Relaxed structures: RbNaLi2S2

In RbNaLi2S2, every S atom was replaced by Se or Te. Each began in the structure of RbNaLi2S2, and the atoms and the lattice relaxed within its symmetry.

RbNaLi2S2 (P4mm), relaxed in PBEsol (Quantum ESPRESSO):
{"group": "P4mm", "cell": {"a": 4.119, "c": 7.523}, "sites": [["Li", "2c", 0, 0.5, 0.6379], ["Na", "1b", 0.5, 0.5, 0.3699], ["Rb", "1a", 0, 0, 0.9995], ["S", "1a", 0, 0, 0.4399], ["S", "1b", 0.5, 0.5, 0.8016]]}

RbNaLi2S2 (P4mm), relaxed in r2SCAN+D3(BJ) (GPAW):
{"group": "P4mm", "cell": {"a": 4.117, "c": 7.524}, "sites": [["Li", "2c", 0, 0.5, 0.6377], ["Na", "1b", 0.5, 0.5, 0.3694], ["Rb", "1a", 0, 0, 0.0021], ["S", "1a", 0, 0, 0.4383], ["S", "1b", 0.5, 0.5, 0.8017]]}

RbNaLi2S2 (P4mm), relaxed in LDA (SIESTA):
{"group": "P4mm", "cell": {"a": 4.082, "c": 7.306}, "sites": [["Li", "2c", 0, 0.5, 0.6383], ["Na", "1b", 0.5, 0.5, 0.3642], ["Rb", "1a", 0, 0, 0.9991], ["S", "1a", 0, 0, 0.4389], ["S", "1b", 0.5, 0.5, 0.8078]]}

RbNaLi2Se2 (P4mm), relaxed in PBEsol (Quantum ESPRESSO):
{"group": "P4mm", "cell": {"a": 4.303, "c": 7.752}, "sites": [["Li", "2c", 0, 0.5, 0.6381], ["Na", "1b", 0.5, 0.5, 0.3671], ["Rb", "1a", 0, 0, 0.9983], ["Se", "1a", 0, 0, 0.4362], ["Se", "1b", 0.5, 0.5, 0.8089]]}

RbNaLi2Se2 (P4mm), relaxed in r2SCAN+D3(BJ) (GPAW):
{"group": "P4mm", "cell": {"a": 4.305, "c": 7.755}, "sites": [["Li", "2c", 0, 0.5, 0.6381], ["Na", "1b", 0.5, 0.5, 0.3661], ["Rb", "1a", 0, 0, 0.0002], ["Se", "1a", 0, 0, 0.4349], ["Se", "1b", 0.5, 0.5, 0.8093]]}

RbNaLi2Se2 (P4mm), relaxed in LDA (SIESTA):
{"group": "P4mm", "cell": {"a": 4.273, "c": 7.52}, "sites": [["Li", "2c", 0, 0.5, 0.6386], ["Na", "1b", 0.5, 0.5, 0.3625], ["Rb", "1a", 0, 0, 0.9965], ["Se", "1a", 0, 0, 0.4356], ["Se", "1b", 0.5, 0.5, 0.8151]]}

RbNaLi2Te2 (P4mm), relaxed in r2SCAN+D3(BJ) (GPAW):
{"group": "P4mm", "cell": {"a": 4.651, "c": 8.133}, "sites": [["Li", "2c", 0, 0.5, 0.6384], ["Na", "1b", 0.5, 0.5, 0.3616], ["Rb", "1a", 0, 0, 0.9956], ["Te", "1a", 0, 0, 0.4309], ["Te", "1b", 0.5, 0.5, 0.8219]]}

RbNaLi2Te2 (P4mm), relaxed in LDA (SIESTA):
{"group": "P4mm", "cell": {"a": 4.6, "c": 7.86}, "sites": [["Li", "2c", 0, 0.5, 0.6387], ["Na", "1b", 0.5, 0.5, 0.3588], ["Rb", "1a", 0, 0, 0.9914], ["Te", "1a", 0, 0, 0.432], ["Te", "1b", 0.5, 0.5, 0.8271]]}

RbNaLi2Se2 (P4mm), held on the lattice of RbNaLi2S2, relaxed in r2SCAN (VASP):
{"group": "P4mm", "cell": {"a": 4.139, "c": 7.66}, "sites": [["Li", "2c", 0, 0.5, 0.6379], ["Na", "1b", 0.5, 0.5, 0.3569], ["Rb", "1a", 0, 0, 0.0068], ["Se", "1a", 0, 0, 0.4338], ["Se", "1b", 0.5, 0.5, 0.8134]]}

RbNaLi2Se2 (P4mm), held on the lattice of RbNaLi2S2, relaxed in PBEsol (Quantum ESPRESSO):
{"group": "P4mm", "cell": {"a": 4.119, "c": 7.525}, "sites": [["Li", "2c", 0, 0.5, 0.6392], ["Na", "1b", 0.5, 0.5, 0.3474], ["Rb", "1a", 0, 0, 0.0061], ["Se", "1a", 0, 0, 0.4346], ["Se", "1b", 0.5, 0.5, 0.8204]]}

RbNaLi2Se2 (P4mm), held on the lattice of RbNaLi2S2, relaxed in r2SCAN+D3(BJ) (GPAW):
{"group": "P4mm", "cell": {"a": 4.117, "c": 7.525}, "sites": [["Li", "2c", 0, 0.5, 0.639], ["Na", "1b", 0.5, 0.5, 0.3469], ["Rb", "1a", 0, 0, 0.0078], ["Se", "1a", 0, 0, 0.4339], ["Se", "1b", 0.5, 0.5, 0.8202]]}

RbNaLi2Se2 (P4mm), held on the lattice of RbNaLi2S2, relaxed in LDA (SIESTA):
{"group": "P4mm", "cell": {"a": 4.082, "c": 7.309}, "sites": [["Li", "2c", 0, 0.5, 0.6396], ["Na", "1b", 0.5, 0.5, 0.3428], ["Rb", "1a", 0, 0, 0.0045], ["Se", "1a", 0, 0, 0.4351], ["Se", "1b", 0.5, 0.5, 0.8252]]}
